Relaxed structures: La3Ag2NiGa2Sn

The Sn and Ga atoms of La3Ag2NiGa2Sn were arranged in different patterns on the sites that they share. All patterns used one cell of 18 atoms with 6 of these sites, and the atoms and the lattice relaxed.

La3Ag2NiGa2Sn (Amm2), relaxed in PBEsol:
{"group": "Amm2", "cell": {"a": 4.186, "b": 12.755, "c": 7.51}, "sites": [["Ag", "4e", 0.5, 0.1689, 0.5013], ["Ga", "4e", 0.5, 0.1126, 0.885], ["La", "2a", 0, 0, 0.6111], ["La", "4d", 0, 0.2038, 0.2011], ["Ni", "2a", 0, 0, 0.9876], ["Sn", "2b", 0.5, 0, 0.2267]]}

La3Ag2NiGa2Sn (Amm2), relaxed in r2SCAN+rVV10:
{"group": "Amm2", "cell": {"a": 4.189, "b": 12.9, "c": 7.599}, "sites": [["Ag", "4e", 0.5, 0.1688, 0.5003], ["Ga", "4e", 0.5, 0.111, 0.8869], ["La", "2a", 0, 0, 0.6119], ["La", "4d", 0, 0.2039, 0.2008], ["Ni", "2a", 0, 0, 0.9875], ["Sn", "2b", 0.5, 0, 0.2246]]}

La3Ag2NiGa2Sn (Cm), relaxed in PBEsol:
{"group": "Cm", "cell": {"a": 14.814, "b": 8.385, "c": 7.451, "beta": 119.83}, "sites": [["Ag", "2a", 0.0825, 0.5, 0.3439], ["Ag", "2a", 0.0844, 0, 0.3431], ["Ag", "2a", 0.4164, 0, 0.6747], ["Ag", "2a", 0.4187, 0.5, 0.6867], ["Ga", "2a", 0.1357, 0.5, 0.0064], ["Ga", "2a", 0.1379, 0, 0.0183], ["Ga", "2a", 0.2485, 0.5, 0.7845], ["Ga", "2a", 0.3611, 0, 0.2407], ["La", "4b", 0.0516, 0.2546, 0.617], ["La", "4b", 0.2492, 0.252, 0.4075], ["La", "4b", 0.453, 0.2483, 0.012], ["Ni", "4b", 0.2459, 0.2499, 0.0128], ["Sn", "2a", 0.2503, 0, 0.7862], ["Sn", "2a", 0.365, 0.5, 0.238]]}

La3Ag2NiGa2Sn (Cm), relaxed in r2SCAN+rVV10:
{"group": "Cm", "cell": {"a": 14.99, "b": 8.388, "c": 7.539, "beta": 119.82}, "sites": [["Ag", "2a", 0.0822, 0.5, 0.3437], ["Ag", "2a", 0.0843, 0, 0.3434], ["Ag", "2a", 0.4158, 0, 0.674], ["Ag", "2a", 0.4188, 0.5, 0.6868], ["Ga", "2a", 0.1375, 0.5, 0.006], ["Ga", "2a", 0.1397, 0, 0.0189], ["Ga", "2a", 0.2486, 0.5, 0.7891], ["Ga", "2a", 0.3587, 0, 0.2366], ["La", "4b", 0.0519, 0.2552, 0.6177], ["La", "4b", 0.2491, 0.2523, 0.4068], ["La", "4b", 0.4528, 0.2481, 0.0119], ["Ni", "4b", 0.2461, 0.2498, 0.0129], ["Sn", "2a", 0.2502, 0, 0.7874], ["Sn", "2a", 0.3645, 0.5, 0.2364]]}

La3Ag2NiGa2Sn (Ima2), relaxed in PBEsol:
{"group": "Ima2", "cell": {"a": 8.388, "b": 12.941, "c": 7.396}, "sites": [["Ag", "4b", 0.25, 0.1658, 0.4819], ["Ag", "4b", 0.25, 0.6646, 0.9914], ["Ga", "4b", 0.25, 0.5014, 0.7144], ["Ga", "4b", 0.25, 0.613, 0.3776], ["La", "4a", 0, 0, 0.5823], ["La", "8c", 0.0065, 0.6974, 0.6867], ["Ni", "4a", 0, 0, 0.9957], ["Sn", "4b", 0.25, 0.114, 0.8727]]}

La3Ag2NiGa2Sn (Ima2), relaxed in r2SCAN+rVV10:
{"group": "Ima2", "cell": {"a": 8.39, "b": 13.097, "c": 7.482}, "sites": [["Ag", "4b", 0.25, 0.1643, 0.5078], ["Ag", "4b", 0.25, 0.6662, 0.0178], ["Ga", "4b", 0.25, 0.0012, 0.7891], ["Ga", "4b", 0.25, 0.1106, 0.1203], ["La", "4a", 0, 0, 0.4174], ["La", "8c", 0.0071, 0.197, 0.8134], ["Ni", "4a", 0, 0, 0.0046], ["Sn", "4b", 0.25, 0.6134, 0.6266]]}

La3Ag2NiGa2Sn (Imm2), relaxed in PBEsol:
{"group": "Imm2", "cell": {"a": 8.376, "b": 12.992, "c": 7.392}, "sites": [["Ag", "4d", 0, 0.1636, 0.7441], ["Ag", "4d", 0, 0.3319, 0.2317], ["Ga", "2a", 0, 0, 0.4551], ["Ga", "2b", 0, 0.5, 0.972], ["Ga", "4d", 0, 0.1087, 0.1271], ["La", "4c", 0.2474, 0, 0.8332], ["La", "8e", 0.2471, 0.1963, 0.4364], ["Ni", "4c", 0.2478, 0, 0.2439], ["Sn", "4d", 0, 0.3824, 0.6231]]}

La3Ag2NiGa2Sn (Imm2), relaxed in r2SCAN+rVV10:
{"group": "Imm2", "cell": {"a": 8.382, "b": 13.149, "c": 7.477}, "sites": [["Ag", "4d", 0, 0.1677, 0.7682], ["Ag", "4d", 0, 0.3356, 0.2545], ["Ga", "2a", 0, 0, 0.0309], ["Ga", "2b", 0, 0.5, 0.5489], ["Ga", "4d", 0, 0.3935, 0.8713], ["La", "4c", 0.2468, 0.5, 0.1664], ["La", "8e", 0.2466, 0.3042, 0.5639], ["Ni", "4c", 0.2485, 0.5, 0.7561], ["Sn", "4d", 0, 0.1167, 0.3764]]}
